Computed properties of Ga2SbB2P5 (Cm)

Ga2SbB2P5 was modelled from Ga2AlB2As5 (Cm; itself made from GaAs by substitution) by replacing As by P, then replacing Al by Sb.

How was it computed?
We optimised the atoms and lattice with plane-wave PBEsol in our DFT code, keeping the symmetry. For comparison we relaxed it with the hybrid HSE06 (our DFT code).

Computing times, on virtual CPUs of a shared AMD EPYC server
Method | k-points | One run
PBEsol (our DFT code) | 8×6×8 | 92 s on 1 CPU
r2SCAN (our DFT code) | 8×6×8 | 87 s on 1 CPU
HSE06 (our DFT code) | 8×6×8 | 73 s on 8 CPUs
r2SCANh+SOC (our DFT code) | 4×3×4 | 2.7 min on 8 CPUs
One run is the wall time to compute the 10-atom cell from scratch, at fixed geometry with those k-points, plus any analysis of its bands, orbitals and charges, which differs between methods. Semilocal runs correct the energies, forces and stresses of r2SCANh+SOC (our DFT code) for a coarse k-mesh, and a single run's time leaves them out.

An atom moved by 1.4 Å as the cell relaxed, so its bonds may not be those that it was built with. The cell's proportions changed by 34% as it relaxed. Spin-orbit coupling is left out of the properties listed below, though the crystal holds Sb. The formation energy's elemental references include orthorhombic P.

What does the calculation predict?
Method | Band gap (eV) | Formation energy (eV/atom) | Volume per atom (Å³) | Harmonic-mean electron mass (m_e)
PBEsol | 0.04 | −0.071 | 18.90 | n/a
HSE06 | 0.94 | −0.123 | 20.04 | 0.366

SOGGA11 in the program VASP has no result, as it relaxes the crystal to another structure. The machine-learned potential MACE-MPA-0 has no result, as it relaxes the crystal to another structure.

What is known of its stability?
At 0 K, PBEsol finds almost no stiffness against one strain, though HSE06 finds no imaginary vibration at the zone centre.

Where are the atoms?
The crystal is monoclinic (Cm). Its primitive cell in JSON:
{"lattice_angstrom": [[0.0, 3.5238, 0.0], [-1.5788, 0.0, 4.5262], [11.7841, -1.7619, 0.1826]], "species": ["B", "B", "Sb", "Ga", "Ga", "P", "P", "P", "P", "P"], "fractional": [[0.8268, 0.7558, 0.6536], [0.3937, 0.365, 0.7875], [0.2276, 0.0881, 0.4553], [0.9804, 0.994, 0.9608], [0.5513, 0.7045, 0.1026], [0.47, 0.281, 0.94], [0.0835, 0.0085, 0.1671], [0.7444, 0.4803, 0.4887], [0.33, 0.9872, 0.66], [0.8923, 0.5857, 0.7846]]}